Relaxed structures: BaRh2GaAs

In BaRh2GaAs, one As atom in 5 was replaced by P, Pb or Bi. All runs used one cell of 25 atoms, in which the atoms and the lattice relaxed.

P substituting for As in BaRh2GaAs (I4mm), 1 in 5, relaxed in r2SCAN:
{"group": "I4", "cell": {"a": 9.345, "c": 12.151}, "sites": [["As", "8c", 0.1001, 0.3004, 0.2594], ["Ba", "2a", 0, 0, 0.3996], ["Ba", "8c", 0.0983, 0.2957, 0.8979], ["Ga", "2a", 0, 0, 0.0546], ["Ga", "8c", 0.0998, 0.3007, 0.553], ["P", "2a", 0, 0, 0.7447], ["Rh", "4b", 0, 0.5, 0.159], ["Rh", "8c", 0.0985, 0.803, 0.6599], ["Rh", "8c", 0.1006, 0.7994, 0.1597]]}

P substituting for As in BaRh2GaAs (I4mm), 1 in 5, relaxed in PBEsol:
{"group": "I4", "cell": {"a": 9.293, "c": 11.753}, "sites": [["As", "8c", 0.0999, 0.3006, 0.2637], ["Ba", "2a", 0, 0, 0.4003], ["Ba", "8c", 0.0981, 0.2948, 0.8986], ["Ga", "2a", 0, 0, 0.0503], ["Ga", "8c", 0.0997, 0.3008, 0.5477], ["P", "2a", 0, 0, 0.7476], ["Rh", "4b", 0, 0.5, 0.1592], ["Rh", "8c", 0.0988, 0.8026, 0.6599], ["Rh", "8c", 0.1008, 0.7992, 0.1602]]}

Pb substituting for As in BaRh2GaAs (I4mm), 1 in 5, relaxed in r2SCAN:
{"group": "I4", "cell": {"a": 9.52, "c": 11.979}, "sites": [["As", "8c", 0.1003, 0.2985, 0.2557], ["Ba", "2a", 0, 0, 0.3991], ["Ba", "8c", 0.105, 0.3111, 0.9026], ["Ga", "2a", 0, 0, 0.0488], ["Ga", "8c", 0.1014, 0.3006, 0.555], ["Pb", "2a", 0, 0, 0.7787], ["Rh", "4b", 0, 0.5, 0.1587], ["Rh", "8c", 0.0979, 0.8017, 0.1564], ["Rh", "8c", 0.1035, 0.7927, 0.6536]]}

Pb substituting for As in BaRh2GaAs (I4mm), 1 in 5, relaxed in PBEsol:
{"group": "I4", "cell": {"a": 9.455, "c": 11.64}, "sites": [["As", "8c", 0.101, 0.2991, 0.2597], ["Ba", "2a", 0, 0, 0.3998], ["Ba", "8c", 0.1046, 0.3111, 0.9028], ["Ga", "2a", 0, 0, 0.0459], ["Ga", "8c", 0.1019, 0.301, 0.5497], ["Pb", "2a", 0, 0, 0.7827], ["Rh", "4b", 0, 0.5, 0.1588], ["Rh", "8c", 0.0979, 0.8013, 0.1576], ["Rh", "8c", 0.1031, 0.7932, 0.653]]}

Bi substituting for As in BaRh2GaAs (I4mm), 1 in 5, relaxed in r2SCAN:
{"group": "I4", "cell": {"a": 9.501, "c": 12.078}, "sites": [["As", "8c", 0.1001, 0.2991, 0.2556], ["Ba", "2a", 0, 0, 0.3981], ["Ba", "8c", 0.1051, 0.3124, 0.9022], ["Bi", "2a", 0, 0, 0.7785], ["Ga", "2a", 0, 0, 0.0517], ["Ga", "8c", 0.1016, 0.3005, 0.5548], ["Rh", "4b", 0, 0.5, 0.1582], ["Rh", "8c", 0.0986, 0.8015, 0.1569], ["Rh", "8c", 0.1028, 0.7937, 0.6537]]}

Bi substituting for As in BaRh2GaAs (I4mm), 1 in 5, relaxed in PBEsol:
{"group": "I4", "cell": {"a": 9.438, "c": 11.734}, "sites": [["As", "8c", 0.1008, 0.2995, 0.2595], ["Ba", "2a", 0, 0, 0.3989], ["Ba", "8c", 0.1047, 0.3127, 0.9024], ["Bi", "2a", 0, 0, 0.7824], ["Ga", "2a", 0, 0, 0.0483], ["Ga", "8c", 0.1021, 0.3008, 0.5496], ["Rh", "4b", 0, 0.5, 0.1584], ["Rh", "8c", 0.0985, 0.8012, 0.1578], ["Rh", "8c", 0.1025, 0.7941, 0.6533]]}

Bi substituting for As in BaRh2GaAs (I4mm), 1 in 5, relaxed in r2SCAN+SOC:
{"group": "I4", "cell": {"a": 9.502, "c": 12.068}, "sites": [["As", "8c", 0.1002, 0.2992, 0.2557], ["Ba", "2a", 0, 0, 0.398], ["Ba", "8c", 0.1052, 0.3122, 0.9022], ["Bi", "2a", 0, 0, 0.7791], ["Ga", "2a", 0, 0, 0.052], ["Ga", "8c", 0.1016, 0.3005, 0.5546], ["Rh", "4b", 0, 0.5, 0.1582], ["Rh", "8c", 0.0986, 0.8014, 0.1569], ["Rh", "8c", 0.1028, 0.7939, 0.6535]]}
